Crystal record: VWMo2Si8 (P4/mmm)

This crystal was built from TiWMo2Si8 (P4/mmm; itself made from WMoSi4 by substitution) by replacing Ti by V.

Method
r2SCAN: meta-GGA DFT (our DFT code), gave the structure
HSE06: hybrid DFT (our DFT code), relaxed for itself

Computing times, on virtual CPUs of a shared AMD EPYC server
Method | k-points | One run
r2SCAN (our DFT code) | 10×10×2 | 48 s on 1 CPU
MS0 (VASP) | 10×10×2 | not given
r2SCAN+SOC (our DFT code) | 10×10×2 | 98 s on 1 CPU
HSE06 (our DFT code) | 10×10×2 | 48 s on 4 CPUs
HISS (our DFT code) | 10×10×2 | 45 s on 4 CPUs
One run is the wall time to compute the 12-atom cell from scratch, at fixed geometry with those k-points, plus any analysis of its bands, orbitals and charges, which differs between methods.

The resistivity is only the part that phonons cause in a perfect, ordered crystal, by the Boltzmann equation with harmonic phonons and no thermal expansion. In tests, half of 74 compounds measured 1.1 to 2 times r2SCAN's value, or 1.2 to 2.1 times PBEsol's, in part from their defects. A quarter measured more, carbides often several times as much, and a few about a third less than was computed. Spin-orbit coupling is left out, and can matter with W: in tests with Ta, W, Re, Ir and Pt, leaving it out put the resistivity 4 to 36% low. The mean over directions is the inverse of the mean conductivity, and is near a polycrystal's value. HSE06 tends to make a metal's bands too wide and its moments too large, so a GGA is often nearer to measurement.

Structure
The crystal is tetragonal, P4/mmm (No. 123), with a = 3.183 Å, c = 15.611 Å. Its sites are Si 2h (1/2, 1/2, 0.1690), 2g (0, 0, 0.0836), 2h (1/2, 1/2, 0.3364), 2g (0, 0, 0.4207); V 1d (1/2, 1/2, 1/2); Mo 2g (0, 0, 0.2508); W 1c (1/2, 1/2, 0).

Properties
Property | r2SCAN | HSE06
Formation energy (eV/atom) | −0.412 | −0.482
Volume per atom (Å³) | 13.18 | 13.08
Resistivity from phonons at 300 K (mean over directions), in μΩ cm | 25.4 | n/a
Bulk modulus (GPa) | n/a | 223

It has no band gap in r2SCAN, and the states at the Fermi level are mainly V d and Mo d. It has none in HSE06 or HISS either. MS0 in the program VASP disagrees on the formation energy, giving −0.243 eV/atom.

Stability
At 0 K, r2SCAN finds no imaginary vibration in a supercell of 384 atoms.